Crystal record: PtAuBi2 (R-3m)

The starting structure is a calculated one from the Alexandria database (agm001931131).

How was it computed?
The geometry is from r2SCAN (VASP, 450 eV cutoff) under symmetry constraints. Values from PBEsol (VASP) and the machine-learned potential PET-OMAD-S follow a separate relaxation.

Computing times, on virtual CPUs of a shared Intel Xeon server
Method | k-points | One run
r2SCAN (VASP) | 12×12×12 | not given
r2SCAN (GPAW) | 12×12×12 | 13 min on 8 CPUs
PBEsol (VASP) | 12×12×12 | not given
r2SCAN+rVV10 (VASP) | 12×12×12 | not given
HLE17 (VASP) | 12×12×12 | not given
PET-OMAD-S | n/a | under 1 s on 1 CPU
One run is the wall time to compute the 4-atom cell from scratch, at fixed geometry with those k-points, plus any analysis of its bands, orbitals and charges, which differs between methods.

The Fermi velocity is from interpolated bands, which at times puts it 10 to 20% too low. The density of states is a broadened average over interpolated bands, and can be 20% or more from the value at the Fermi level itself.

What does the calculation predict?
Formation energy (eV/atom): r2SCAN gives −0.093, PBEsol gives −0.073, PET-OMAD-S gives −0.032
Volume per atom (Å³): r2SCAN gives 24.52, PBEsol gives 23.87, PET-OMAD-S gives 23.86
Bulk modulus (GPa): PET-OMAD-S gives 75
Density of states at E_F (states/eV per atom): r2SCAN gives 0.43, PBEsol gives 0.44
Mean Fermi velocity (10⁵ m/s): r2SCAN gives 9.4, PBEsol gives 9.3

It has no band gap in r2SCAN, and the states at the Fermi level are mainly Bi p and Pt d.

What is known of its stability?
At 0 K, PET-OMAD-S finds it unstable, with imaginary vibration in a supercell of 16 atoms (down to 38i cm⁻¹).

Where are the atoms?
{"space_group": "R-3m (No. 166, hexagonal axes)", "abc_angstrom": [4.044, 4.044, 20.776], "angles": [90, 90, 120], "sites": [["Pt", "3a", 0, 0, 0], ["Au", "3b", 0, 0, 0.5], ["Bi", "6c", 0, 0, 0.2579]]}